Relaxed structures: CaZrIr6Si4

In CaZrIr6Si4, every Ca atom was replaced by Mg or Ba. Each began in the structure of CaZrIr6Si4, and the atoms and the lattice relaxed within its symmetry.

BaZrIr6Si4 (P6/mmm), held on the lattice of CaZrIr6Si4, relaxed in PBE (GPAW):
{"group": "P6/mmm", "cell": {"a": 5.5, "c": 7.415}, "sites": [["Ba", "1b", 0, 0, 0.5], ["Ir", "6i", 0, 0.5, 0.2421], ["Si", "2c", "1/3", "2/3", 0], ["Si", "2d", "1/3", "2/3", 0.5], ["Zr", "1a", 0, 0, 0]]}
